Relaxed structures: BiNiF6

In BiNiF6, one Ni atom in 4 was replaced by Mn, Zn or Cd. All runs used one cell of 32 atoms, in which the atoms and the lattice relaxed.

BiNiF6 (R-3), spin-polarized, relaxed in r2SCAN:
{"group": "R-3", "cell": {"a": 5.288, "c": 14.352}, "sites": [["Bi", "3a", 0, 0, 0], ["F", "18f", 0.0241, 0.7182, 0.5779], ["Ni", "3b", 0, 0, 0.5]]}

Mn substituting for Ni in BiNiF6 (R-3), 1 in 4, spin-polarized, relaxed in r2SCAN:
{"group": "R-3", "cell": {"a": 10.491, "c": 14.495}, "sites": [["Bi", "3a", 0, 0, 0], ["Bi", "9e", 0, 0.5, 0], ["F", "18f", 0.0033, 0.861, 0.5726], ["F", "18f", 0.0075, 0.657, 0.4262], ["F", "18f", 0.0189, 0.1895, 0.7525], ["F", "18f", 0.0236, 0.8419, 0.9122], ["Mn", "3b", 0, 0, 0.5], ["Ni", "9d", 0, 0.5, 0.5]]}

Mn substituting for Ni in BiNiF6 (R-3), 1 in 4, spin-polarized, relaxed in PBEsol:
{"group": "R-3", "cell": {"a": 10.837, "c": 14.31}, "sites": [["Bi", "3a", 0, 0, 0], ["Bi", "9e", 0, 0.5, 0], ["F", "18f", 0.0083, 0.1409, 0.4266], ["F", "18f", 0.0105, 0.6967, 0.7588], ["F", "18f", 0.0169, 0.2003, 0.7534], ["F", "18f", 0.0376, 0.8535, 0.9106], ["Mn", "3b", 0, 0, 0.5], ["Ni", "9d", 0, 0.5, 0.5]]}

Mn substituting for Ni in BiNiF6 (R-3), 1 in 4, spin-polarized, relaxed in r2SCAN+rVV10:
{"group": "R-3", "cell": {"a": 10.194, "c": 14.518}, "sites": [["Bi", "3a", 0, 0, 0], ["Bi", "9e", 0, 0.5, 0], ["F", "18f", 0.0031, 0.3438, 0.5736], ["F", "18f", 0.0116, 0.8617, 0.5724], ["F", "18f", 0.0151, 0.8324, 0.9126], ["F", "18f", 0.021, 0.1804, 0.7516], ["Mn", "3b", 0, 0, 0.5], ["Ni", "9d", 0, 0.5, 0.5]]}

Zn substituting for Ni in BiNiF6 (R-3), 1 in 4, spin-polarized, relaxed in r2SCAN:
{"group": "R-3", "cell": {"a": 10.437, "c": 14.509}, "sites": [["Bi", "3a", 0, 0, 0], ["Bi", "9e", 0, 0.5, 0], ["F", "18f", 0.0029, 0.8469, 0.5828], ["F", "18f", 0.0084, 0.6481, 0.4288], ["F", "18f", 0.0218, 0.1936, 0.76], ["F", "18f", 0.022, 0.8422, 0.9135], ["Ni", "9d", 0, 0.5, 0.5], ["Zn", "3b", 0, 0, 0.5]]}

Zn substituting for Ni in BiNiF6 (R-3), 1 in 4, spin-polarized, relaxed in PBEsol:
{"group": "R-3", "cell": {"a": 10.952, "c": 14.254}, "sites": [["Bi", "3a", 0, 0, 0], ["Bi", "9e", 0, 0.5, 0], ["F", "18f", 0.0149, 0.7083, 0.7611], ["F", "18f", 0.0163, 0.1564, 0.4181], ["F", "18f", 0.0198, 0.2103, 0.757], ["F", "18f", 0.0441, 0.8613, 0.9107], ["Ni", "9d", 0, 0.5, 0.5], ["Zn", "3b", 0, 0, 0.5]]}

Zn substituting for Ni in BiNiF6 (R-3), 1 in 4, spin-polarized, relaxed in r2SCAN+rVV10:
{"group": "R-3", "cell": {"a": 10.125, "c": 14.565}, "sites": [["Bi", "3a", 0, 0, 0], ["Bi", "9e", 0, 0.5, 0], ["F", "18f", 0.0012, 0.3528, 0.5706], ["F", "18f", 0.0139, 0.832, 0.9144], ["F", "18f", 0.0141, 0.8498, 0.5837], ["F", "18f", 0.0224, 0.184, 0.7612], ["Ni", "9d", 0, 0.5, 0.5], ["Zn", "3b", 0, 0, 0.5]]}

Cd substituting for Ni in BiNiF6 (R-3), 1 in 4, spin-polarized, relaxed in r2SCAN:
{"group": "R-3", "cell": {"a": 10.292, "c": 15.053}, "sites": [["Bi", "3a", 0, 0, 0], ["Bi", "9e", 0, 0.5, 0], ["Cd", "3b", 0, 0, 0.5], ["F", "18f", 0.0104, 0.6922, 0.7677], ["F", "18f", 0.0185, 0.1914, 0.7635], ["F", "18f", 0.0223, 0.8484, 0.5944], ["F", "18f", 0.0278, 0.8454, 0.916], ["Ni", "9d", 0, 0.5, 0.5]]}

Cd substituting for Ni in BiNiF6 (R-3), 1 in 4, spin-polarized, relaxed in PBEsol (doubtful: it relaxed to a cell whose proportions differ from the given one's by over 8%):
{"group": "R-3", "cell": {"a": 10.856, "c": 14.596}, "sites": [["Bi", "3a", 0, 0, 0], ["Bi", "9e", 0, 0.5, 0], ["Cd", "3b", 0, 0, 0.5], ["F", "18f", 0.0031, 0.8411, 0.5908], ["F", "18f", 0.0081, 0.7051, 0.7664], ["F", "18f", 0.0202, 0.2089, 0.7576], ["F", "18f", 0.0489, 0.8646, 0.912], ["Ni", "9d", 0, 0.5, 0.5]]}

Cd substituting for Ni in BiNiF6 (R-3), 1 in 4, spin-polarized, relaxed in r2SCAN+rVV10:
{"group": "R-3", "cell": {"a": 10.002, "c": 15.142}, "sites": [["Bi", "3a", 0, 0, 0], ["Bi", "9e", 0, 0.5, 0], ["Cd", "3b", 0, 0, 0.5], ["F", "18f", 0.0082, 0.6571, 0.4353], ["F", "18f", 0.0171, 0.1825, 0.7659], ["F", "18f", 0.0212, 0.8363, 0.9172], ["F", "18f", 0.0326, 0.854, 0.5969], ["Ni", "9d", 0, 0.5, 0.5]]}
